Relaxed structures: InGa2P2As

In InGa2P2As, one As atom in 6 (site 2 of 2) was replaced by C, Si or Se. All runs used one cell of 36 atoms, in which the atoms and the lattice relaxed.

InGa2P2As (P3m1), relaxed in GAM (VASP):
{"group": "P3m1", "cell": {"a": 4.074, "c": 19.988}, "sites": [["As", "1b", "1/3", "2/3", 0.8019], ["As", "1c", "2/3", "1/3", 0.4592], ["Ga", "1a", 0, 0, 0.0027], ["Ga", "1a", 0, 0, 0.5024], ["Ga", "1b", "1/3", "2/3", 0.1597], ["Ga", "1c", "2/3", "1/3", 0.8451], ["In", "1b", "1/3", "2/3", 0.6673], ["In", "1c", "2/3", "1/3", 0.3245], ["P", "1a", 0, 0, 0.1224], ["P", "1a", 0, 0, 0.6213], ["P", "1b", "1/3", "2/3", 0.2787], ["P", "1c", "2/3", "1/3", 0.9649]]}

InGa2P2As (P3m1), relaxed in HSE06 (our DFT code):
{"group": "P3m1", "cell": {"a": 4.017, "c": 19.727}, "sites": [["As", "1b", "1/3", "2/3", 0.8024], ["As", "1c", "2/3", "1/3", 0.4598], ["Ga", "1a", 0, 0, 0.0016], ["Ga", "1a", 0, 0, 0.5016], ["Ga", "1b", "1/3", "2/3", 0.159], ["Ga", "1c", "2/3", "1/3", 0.8443], ["In", "1b", "1/3", "2/3", 0.6689], ["In", "1c", "2/3", "1/3", 0.3263], ["P", "1a", 0, 0, 0.1218], ["P", "1a", 0, 0, 0.6212], ["P", "1b", "1/3", "2/3", 0.2787], ["P", "1c", "2/3", "1/3", 0.9643]]}

C substituting for As (site 2 of 2) in InGa2P2As (P3m1), 1 in 6, relaxed in r2SCAN (our DFT code):
{"group": "P31m", "cell": {"a": 6.865, "c": 19.494}, "sites": [["As", "2b", "1/3", "2/3", 0.8054], ["As", "3c", 0, 0.664, 0.4622], ["C", "1a", 0, 0, 0.8053], ["Ga", "1a", 0, 0, 0.1557], ["Ga", "2b", "1/3", "2/3", 0.1564], ["Ga", "3c", 0, 0.3292, 0.5063], ["Ga", "3c", 0, 0.3341, 0.9965], ["Ga", "3c", 0, 0.716, 0.8364], ["In", "1a", 0, 0, 0.6912], ["In", "2b", "1/3", "2/3", 0.6726], ["In", "3c", 0, 0.6665, 0.3275], ["P", "1a", 0, 0, 0.2771], ["P", "2b", "1/3", "2/3", 0.2773], ["P", "3c", 0, 0.3221, 0.6259], ["P", "3c", 0, 0.3345, 0.1186], ["P", "3c", 0, 0.6702, 0.959]]}

C substituting for As (site 2 of 2) in InGa2P2As (P3m1), 1 in 6, relaxed in PBEsol (our DFT code):
{"group": "P31m", "cell": {"a": 6.843, "c": 19.426}, "sites": [["As", "2b", "1/3", "2/3", 0.8062], ["As", "3c", 0, 0.6638, 0.4622], ["C", "1a", 0, 0, 0.8051], ["Ga", "1a", 0, 0, 0.1554], ["Ga", "2b", "1/3", "2/3", 0.1561], ["Ga", "3c", 0, 0.329, 0.5066], ["Ga", "3c", 0, 0.334, 0.9962], ["Ga", "3c", 0, 0.7167, 0.8361], ["In", "1a", 0, 0, 0.6914], ["In", "2b", "1/3", "2/3", 0.6731], ["In", "3c", 0, 0.6665, 0.3275], ["P", "1a", 0, 0, 0.277], ["P", "2b", "1/3", "2/3", 0.2771], ["P", "3c", 0, 0.3218, 0.6263], ["P", "3c", 0, 0.3346, 0.1184], ["P", "3c", 0, 0.6699, 0.9587]]}

C substituting for As (site 2 of 2) in InGa2P2As (P3m1), 1 in 6, relaxed in GAM (VASP):
{"group": "P31m", "cell": {"a": 6.977, "c": 19.773}, "sites": [["As", "2b", "1/3", "2/3", 0.8044], ["As", "3c", 0, 0.6642, 0.4615], ["C", "1a", 0, 0, 0.8044], ["Ga", "1a", 0, 0, 0.1558], ["Ga", "2b", "1/3", "2/3", 0.1564], ["Ga", "3c", 0, 0.3291, 0.5076], ["Ga", "3c", 0, 0.3336, 0.9977], ["Ga", "3c", 0, 0.7165, 0.8378], ["In", "1a", 0, 0, 0.6891], ["In", "2b", "1/3", "2/3", 0.6709], ["In", "3c", 0, 0.6665, 0.3249], ["P", "1a", 0, 0, 0.277], ["P", "2b", "1/3", "2/3", 0.2772], ["P", "3c", 0, 0.3239, 0.6268], ["P", "3c", 0, 0.3345, 0.119], ["P", "3c", 0, 0.6706, 0.9599]]}

C substituting for As (site 2 of 2) in InGa2P2As (P3m1), 1 in 6, relaxed in HSE06 (our DFT code):
{"group": "P31m", "cell": {"a": 6.867, "c": 19.562}, "sites": [["As", "2b", "1/3", "2/3", 0.8049], ["As", "3c", 0, 0.6639, 0.4618], ["C", "1a", 0, 0, 0.8045], ["Ga", "1a", 0, 0, 0.1559], ["Ga", "2b", "1/3", "2/3", 0.1566], ["Ga", "3c", 0, 0.329, 0.5063], ["Ga", "3c", 0, 0.334, 0.9968], ["Ga", "3c", 0, 0.7166, 0.8367], ["In", "1a", 0, 0, 0.6914], ["In", "2b", "1/3", "2/3", 0.6727], ["In", "3c", 0, 0.6664, 0.3274], ["P", "1a", 0, 0, 0.2774], ["P", "2b", "1/3", "2/3", 0.2776], ["P", "3c", 0, 0.3217, 0.6258], ["P", "3c", 0, 0.3346, 0.1187], ["P", "3c", 0, 0.6702, 0.9589]]}

Si substituting for As (site 2 of 2) in InGa2P2As (P3m1), 1 in 6, relaxed in r2SCAN (our DFT code):
{"group": "P31m", "cell": {"a": 6.936, "c": 19.717}, "sites": [["As", "2b", "1/3", "2/3", 0.8032], ["As", "3c", 0, 0.6669, 0.4597], ["Ga", "1a", 0, 0, 0.1586], ["Ga", "2b", "1/3", "2/3", 0.1585], ["Ga", "3c", 0, 0.3325, 0.0013], ["Ga", "3c", 0, 0.3336, 0.5018], ["Ga", "3c", 0, 0.6747, 0.844], ["In", "1a", 0, 0, 0.6729], ["In", "2b", "1/3", "2/3", 0.6696], ["In", "3c", 0, 0.6666, 0.3264], ["P", "1a", 0, 0, 0.2781], ["P", "2b", "1/3", "2/3", 0.278], ["P", "3c", 0, 0.3316, 0.6205], ["P", "3c", 0, 0.3331, 0.1216], ["P", "3c", 0, 0.6654, 0.9643], ["Si", "1a", 0, 0, 0.8025]]}

Si substituting for As (site 2 of 2) in InGa2P2As (P3m1), 1 in 6, relaxed in PBEsol (our DFT code):
{"group": "P31m", "cell": {"a": 6.916, "c": 19.642}, "sites": [["As", "2b", "1/3", "2/3", 0.8034], ["As", "3c", 0, 0.6669, 0.4597], ["Ga", "1a", 0, 0, 0.1584], ["Ga", "2b", "1/3", "2/3", 0.1582], ["Ga", "3c", 0, 0.3324, 0.0011], ["Ga", "3c", 0, 0.3337, 0.5019], ["Ga", "3c", 0, 0.6747, 0.8438], ["In", "1a", 0, 0, 0.6729], ["In", "2b", "1/3", "2/3", 0.6698], ["In", "3c", 0, 0.6666, 0.3263], ["P", "1a", 0, 0, 0.2781], ["P", "2b", "1/3", "2/3", 0.278], ["P", "3c", 0, 0.3315, 0.6208], ["P", "3c", 0, 0.3331, 0.1217], ["P", "3c", 0, 0.6654, 0.9644], ["Si", "1a", 0, 0, 0.8025]]}

Si substituting for As (site 2 of 2) in InGa2P2As (P3m1), 1 in 6, relaxed in GAM (VASP):
{"group": "P31m", "cell": {"a": 7.039, "c": 20.029}, "sites": [["As", "2b", "1/3", "2/3", 0.8018], ["As", "3c", 0, 0.6667, 0.4589], ["Ga", "1a", 0, 0, 0.1596], ["Ga", "2b", "1/3", "2/3", 0.1596], ["Ga", "3c", 0, 0.3328, 0.0027], ["Ga", "3c", 0, 0.3333, 0.5028], ["Ga", "3c", 0, 0.6777, 0.8452], ["In", "1a", 0, 0, 0.6711], ["In", "2b", "1/3", "2/3", 0.6669], ["In", "3c", 0, 0.6667, 0.3245], ["P", "1a", 0, 0, 0.2784], ["P", "2b", "1/3", "2/3", 0.2785], ["P", "3c", 0, 0.3315, 0.6209], ["P", "3c", 0, 0.3333, 0.1223], ["P", "3c", 0, 0.666, 0.9649], ["Si", "1a", 0, 0, 0.8004]]}

Si substituting for As (site 2 of 2) in InGa2P2As (P3m1), 1 in 6, relaxed in HSE06 (our DFT code):
{"group": "P31m", "cell": {"a": 6.942, "c": 19.782}, "sites": [["As", "2b", "1/3", "2/3", 0.8025], ["As", "3c", 0, 0.6669, 0.4593], ["Ga", "1a", 0, 0, 0.159], ["Ga", "2b", "1/3", "2/3", 0.1588], ["Ga", "3c", 0, 0.3325, 0.0018], ["Ga", "3c", 0, 0.3337, 0.5017], ["Ga", "3c", 0, 0.6746, 0.8446], ["In", "1a", 0, 0, 0.672], ["In", "2b", "1/3", "2/3", 0.6689], ["In", "3c", 0, 0.6667, 0.3263], ["P", "1a", 0, 0, 0.2785], ["P", "2b", "1/3", "2/3", 0.2784], ["P", "3c", 0, 0.3318, 0.6204], ["P", "3c", 0, 0.3331, 0.122], ["P", "3c", 0, 0.6655, 0.9646], ["Si", "1a", 0, 0, 0.8013]]}

Se substituting for As (site 2 of 2) in InGa2P2As (P3m1), 1 in 6, relaxed in r2SCAN (our DFT code):
{"group": "P31m", "cell": {"a": 6.987, "c": 19.702}, "sites": [["As", "2b", "1/3", "2/3", 0.8023], ["As", "3c", 0, 0.6669, 0.4596], ["Ga", "1a", 0, 0, 0.158], ["Ga", "2b", "1/3", "2/3", 0.1583], ["Ga", "3c", 0, 0.3335, 0.4999], ["Ga", "3c", 0, 0.3341, 0.0027], ["Ga", "3c", 0, 0.6541, 0.8479], ["In", "1a", 0, 0, 0.6638], ["In", "2b", "1/3", "2/3", 0.6681], ["In", "3c", 0, 0.6669, 0.3252], ["P", "1a", 0, 0, 0.2778], ["P", "2b", "1/3", "2/3", 0.278], ["P", "3c", 0, 0.3335, 0.1225], ["P", "3c", 0, 0.3354, 0.6205], ["P", "3c", 0, 0.6677, 0.9663], ["Se", "1a", 0, 0, 0.8038]]}

Se substituting for As (site 2 of 2) in InGa2P2As (P3m1), 1 in 6, relaxed in PBEsol (our DFT code):
{"group": "P31m", "cell": {"a": 6.97, "c": 19.619}, "sites": [["As", "2b", "1/3", "2/3", 0.802], ["As", "3c", 0, 0.6667, 0.4597], ["Ga", "1a", 0, 0, 0.158], ["Ga", "2b", "1/3", "2/3", 0.1582], ["Ga", "3c", 0, 0.3333, 0.4996], ["Ga", "3c", 0, 0.3342, 0.0027], ["Ga", "3c", 0, 0.6551, 0.8478], ["In", "1a", 0, 0, 0.6636], ["In", "2b", "1/3", "2/3", 0.6678], ["In", "3c", 0, 0.6668, 0.3253], ["P", "1a", 0, 0, 0.278], ["P", "2b", "1/3", "2/3", 0.2782], ["P", "3c", 0, 0.3335, 0.1227], ["P", "3c", 0, 0.3355, 0.6205], ["P", "3c", 0, 0.668, 0.9666], ["Se", "1a", 0, 0, 0.8034]]}

Se substituting for As (site 2 of 2) in InGa2P2As (P3m1), 1 in 6, relaxed in GAM (VASP):
{"group": "P31m", "cell": {"a": 7.099, "c": 20.051}, "sites": [["As", "2b", "1/3", "2/3", 0.8013], ["As", "3c", 0, 0.6671, 0.4588], ["Ga", "1a", 0, 0, 0.1597], ["Ga", "2b", "1/3", "2/3", 0.16], ["Ga", "3c", 0, 0.3339, 0.0043], ["Ga", "3c", 0, 0.3339, 0.4999], ["Ga", "3c", 0, 0.6543, 0.8486], ["In", "1a", 0, 0, 0.6603], ["In", "2b", "1/3", "2/3", 0.6657], ["In", "3c", 0, 0.6669, 0.3238], ["P", "1a", 0, 0, 0.2786], ["P", "2b", "1/3", "2/3", 0.2789], ["P", "3c", 0, 0.3335, 0.1234], ["P", "3c", 0, 0.3355, 0.6202], ["P", "3c", 0, 0.6673, 0.9667], ["Se", "1a", 0, 0, 0.8028]]}

Se substituting for As (site 2 of 2) in InGa2P2As (P3m1), 1 in 6, relaxed in HSE06 (our DFT code):
{"group": "P31m", "cell": {"a": 6.999, "c": 19.718}, "sites": [["As", "2b", "1/3", "2/3", 0.802], ["As", "3c", 0, 0.6672, 0.4595], ["Ga", "1a", 0, 0, 0.1584], ["Ga", "2b", "1/3", "2/3", 0.1585], ["Ga", "3c", 0, 0.3337, 0.5], ["Ga", "3c", 0, 0.3341, 0.0024], ["Ga", "3c", 0, 0.6546, 0.8472], ["In", "1a", 0, 0, 0.6639], ["In", "2b", "1/3", "2/3", 0.668], ["In", "3c", 0, 0.6669, 0.3253], ["P", "1a", 0, 0, 0.2785], ["P", "2b", "1/3", "2/3", 0.2786], ["P", "3c", 0, 0.3333, 0.1225], ["P", "3c", 0, 0.3352, 0.6208], ["P", "3c", 0, 0.6676, 0.9661], ["Se", "1a", 0, 0, 0.8034]]}
